Crystal record: Sc2Cu2Zn (P4/mbm)

The starting structure is a calculated one from the Alexandria database (agm002354689).

VASP relaxed the cell in r2SCAN, with PBE PAW potentials (Sc_sv, Cu, Zn), a 500 eV cutoff, Gaussian smearing of 0.1 eV. That geometry also served for all-electron WC (FLEUR). A copy was also relaxed with PBEsol (VASP) and the machine-learned potential MACE-MPA-0.

Computing times, on virtual CPUs of a shared Intel Xeon server
Method | k-points | One run
r2SCAN (VASP) | 5×5×10 | not given
r2SCAN (GPAW) | 5×5×10 | 28 min on 8 CPUs
PBEsol (VASP) | 5×5×10 | not given
WC (FLEUR) | 5×5×10 | not given
mBEEF (VASP) | 5×5×10 | not given
MACE-MPA-0 | n/a | under 1 s on 1 CPU
One run is the wall time to compute the 10-atom cell from scratch, at fixed geometry with those k-points, plus any analysis of its bands, orbitals and charges, which differs between methods.

The density of states is a broadened average over interpolated bands, and can be 20% or more from the value at the Fermi level itself.

The crystal is tetragonal (P4/mbm). Its primitive cell in POSCAR format:
Sc2Cu2Zn
1.0
7.0235 0 0
0 7.0235 0
0 0 3.4217
Sc Cu Zn
4 4 2
Direct
0.1737 0.6737 0
0.8263 0.3263 0
0.3263 0.1737 0
0.6737 0.8263 0
0.3752 0.8752 0.5
0.6248 0.1248 0.5
0.1248 0.3752 0.5
0.8752 0.6248 0.5
0 0 0.5
0.5 0.5 0.5

At 0 K, MACE-MPA-0 finds a vibration that is very soft or unstable.

Property | Method and value
Formation energy (eV/atom) | r2SCAN gives −0.273, PBEsol gives −0.258, MACE-MPA-0 gives −0.268
Volume per atom (Å³) | r2SCAN gives 16.88, PBEsol gives 16.45, MACE-MPA-0 gives 17.26
Bulk modulus (GPa) | MACE-MPA-0 gives 71
Density of states at E_F (states/eV per atom) | r2SCAN gives 0.86, PBEsol gives 0.93, WC gives 0.95

It has no band gap in r2SCAN.